Relaxed structures: Fe6Al2GaB6

In Fe6Al2GaB6, every Fe atom was replaced by Cr or Ru. Each began in the structure of Fe6Al2GaB6, and the atoms and the lattice relaxed within its symmetry.

Fe6Al2GaB6 (C2/m), spin-polarized, relaxed in PBEsol (Quantum ESPRESSO):
{"group": "C2/m", "cell": {"a": 6.309, "b": 10.967, "c": 4.031, "beta": 106.64}, "sites": [["Al", "4i", 0.165, 0.5, 0.3319], ["B", "4g", 0, 0.2072, 0], ["B", "8j", 0.1668, 0.2943, 0.3336], ["Fe", "4h", 0, 0.147, 0.5], ["Fe", "8j", 0.1659, 0.3533, 0.8328], ["Ga", "2a", 0, 0, 0]]}

Cr6Al2GaB6 (C2/m), relaxed in PBEsol (Quantum ESPRESSO) (doubtful):
{"group": "C2/m", "cell": {"a": 6.504, "b": 10.956, "c": 4.111, "beta": 108.55}, "sites": [["Al", "4i", 0.1631, 0, 0.8306], ["B", "4h", 0, 0.2925, 0.5], ["B", "8j", 0.1667, 0.2051, 0.8337], ["Cr", "4g", 0, 0.3519, 0], ["Cr", "8j", 0.1667, 0.148, 0.333], ["Ga", "2d", 0, 0.5, 0.5]]}

Ru6Al2GaB6 (C2/m), held on the lattice of Fe6Al2GaB6, relaxed in PBEsol (Quantum ESPRESSO):
{"group": "C2/m", "cell": {"a": 6.309, "b": 10.967, "c": 4.031, "beta": 106.64}, "sites": [["Al", "4i", 0.1659, 0, 0.8329], ["B", "4h", 0, 0.2909, 0.5], ["B", "8j", 0.1668, 0.2073, 0.8337], ["Ga", "2d", 0, 0.5, 0.5], ["Ru", "4g", 0, 0.365, 0], ["Ru", "8j", 0.1656, 0.1342, 0.3332]]}
